Relaxed structures: In3Ga4P3Sb4

Hydrostatic pressure was applied to In3Ga4P3Sb4. The atoms and the lattice relaxed at each pressure.

In3Ga4P3Sb4 (R3m), at 2 GPa, relaxed in r2SCAN (VASP):
{"group": "R3m", "cell": {"a": 4.212, "c": 73.013}, "sites": [["Ga", "3a", 0, 0, 0.1477], ["Ga", "3a", 0, 0, 0.2853], ["Ga", "3a", 0, 0, 0.5702], ["Ga", "3a", 0, 0, 0.8551], ["In", "3a", 0, 0, 0.4287], ["In", "3a", 0, 0, 0.7165], ["In", "3a", 0, 0, 0.9952], ["P", "3a", 0, 0, 0.3942], ["P", "3a", 0, 0, 0.8229], ["P", "3a", 0, 0, 0.9607], ["Sb", "3a", 0, 0, 0.1117], ["Sb", "3a", 0, 0, 0.2493], ["Sb", "3a", 0, 0, 0.5343], ["Sb", "3a", 0, 0, 0.6783]]}

In3Ga4P3Sb4 (R3m), at 2 GPa, relaxed in PBEsol (VASP):
{"group": "R3m", "cell": {"a": 4.192, "c": 72.702}, "sites": [["Ga", "3a", 0, 0, 0.145], ["Ga", "3a", 0, 0, 0.4298], ["Ga", "3a", 0, 0, 0.7145], ["Ga", "3a", 0, 0, 0.8523], ["In", "3a", 0, 0, 0.0049], ["In", "3a", 0, 0, 0.2835], ["In", "3a", 0, 0, 0.5714], ["P", "3a", 0, 0, 0.0394], ["P", "3a", 0, 0, 0.1772], ["P", "3a", 0, 0, 0.6058], ["Sb", "3a", 0, 0, 0.3216], ["Sb", "3a", 0, 0, 0.4657], ["Sb", "3a", 0, 0, 0.7506], ["Sb", "3a", 0, 0, 0.8883]]}

In3Ga4P3Sb4 (R3m), at 4 GPa, relaxed in r2SCAN (VASP):
{"group": "R3m", "cell": {"a": 4.168, "c": 72.417}, "sites": [["Ga", "3a", 0, 0, 0.145], ["Ga", "3a", 0, 0, 0.4299], ["Ga", "3a", 0, 0, 0.7147], ["Ga", "3a", 0, 0, 0.8522], ["In", "3a", 0, 0, 0.005], ["In", "3a", 0, 0, 0.2835], ["In", "3a", 0, 0, 0.5713], ["P", "3a", 0, 0, 0.0395], ["P", "3a", 0, 0, 0.1771], ["P", "3a", 0, 0, 0.6058], ["Sb", "3a", 0, 0, 0.3216], ["Sb", "3a", 0, 0, 0.4656], ["Sb", "3a", 0, 0, 0.7507], ["Sb", "3a", 0, 0, 0.8881]]}

In3Ga4P3Sb4 (R3m), at 4 GPa, relaxed in PBEsol (VASP):
{"group": "R3m", "cell": {"a": 4.147, "c": 72.11}, "sites": [["Ga", "3a", 0, 0, 0.1479], ["Ga", "3a", 0, 0, 0.2855], ["Ga", "3a", 0, 0, 0.5702], ["Ga", "3a", 0, 0, 0.855], ["In", "3a", 0, 0, 0.4286], ["In", "3a", 0, 0, 0.7165], ["In", "3a", 0, 0, 0.9949], ["P", "3a", 0, 0, 0.3941], ["P", "3a", 0, 0, 0.8228], ["P", "3a", 0, 0, 0.9604], ["Sb", "3a", 0, 0, 0.1119], ["Sb", "3a", 0, 0, 0.2494], ["Sb", "3a", 0, 0, 0.5344], ["Sb", "3a", 0, 0, 0.6784]]}

In3Ga4P3Sb4 (R3m), at 6 GPa, relaxed in r2SCAN (VASP):
{"group": "R3m", "cell": {"a": 4.13, "c": 71.891}, "sites": [["Ga", "3a", 0, 0, 0.145], ["Ga", "3a", 0, 0, 0.4299], ["Ga", "3a", 0, 0, 0.7146], ["Ga", "3a", 0, 0, 0.8521], ["In", "3a", 0, 0, 0.0051], ["In", "3a", 0, 0, 0.2836], ["In", "3a", 0, 0, 0.5714], ["P", "3a", 0, 0, 0.0396], ["P", "3a", 0, 0, 0.1771], ["P", "3a", 0, 0, 0.6058], ["Sb", "3a", 0, 0, 0.3216], ["Sb", "3a", 0, 0, 0.4656], ["Sb", "3a", 0, 0, 0.7506], ["Sb", "3a", 0, 0, 0.888]]}

In3Ga4P3Sb4 (R3m), at 6 GPa, relaxed in PBEsol (VASP):
{"group": "R3m", "cell": {"a": 4.107, "c": 71.605}, "sites": [["Ga", "3a", 0, 0, 0.148], ["Ga", "3a", 0, 0, 0.2855], ["Ga", "3a", 0, 0, 0.5701], ["Ga", "3a", 0, 0, 0.855], ["In", "3a", 0, 0, 0.4285], ["In", "3a", 0, 0, 0.7164], ["In", "3a", 0, 0, 0.9948], ["P", "3a", 0, 0, 0.3941], ["P", "3a", 0, 0, 0.8228], ["P", "3a", 0, 0, 0.9603], ["Sb", "3a", 0, 0, 0.1121], ["Sb", "3a", 0, 0, 0.2495], ["Sb", "3a", 0, 0, 0.5344], ["Sb", "3a", 0, 0, 0.6785]]}

In3Ga4P3Sb4 (R3m), at 8 GPa, relaxed in r2SCAN (VASP):
{"group": "R3m", "cell": {"a": 4.095, "c": 71.426}, "sites": [["Ga", "3a", 0, 0, 0.145], ["Ga", "3a", 0, 0, 0.4299], ["Ga", "3a", 0, 0, 0.7146], ["Ga", "3a", 0, 0, 0.8519], ["In", "3a", 0, 0, 0.0053], ["In", "3a", 0, 0, 0.2836], ["In", "3a", 0, 0, 0.5714], ["P", "3a", 0, 0, 0.0398], ["P", "3a", 0, 0, 0.1772], ["P", "3a", 0, 0, 0.6058], ["Sb", "3a", 0, 0, 0.3215], ["Sb", "3a", 0, 0, 0.4656], ["Sb", "3a", 0, 0, 0.7506], ["Sb", "3a", 0, 0, 0.8878]]}

In3Ga4P3Sb4 (R3m), at 8 GPa, relaxed in PBEsol (VASP):
{"group": "R3m", "cell": {"a": 4.069, "c": 71.197}, "sites": [["Ga", "3a", 0, 0, 0.1451], ["Ga", "3a", 0, 0, 0.4299], ["Ga", "3a", 0, 0, 0.7145], ["Ga", "3a", 0, 0, 0.8517], ["In", "3a", 0, 0, 0.0055], ["In", "3a", 0, 0, 0.2836], ["In", "3a", 0, 0, 0.5715], ["P", "3a", 0, 0, 0.0399], ["P", "3a", 0, 0, 0.1773], ["P", "3a", 0, 0, 0.6059], ["Sb", "3a", 0, 0, 0.3215], ["Sb", "3a", 0, 0, 0.4655], ["Sb", "3a", 0, 0, 0.7505], ["Sb", "3a", 0, 0, 0.8876]]}
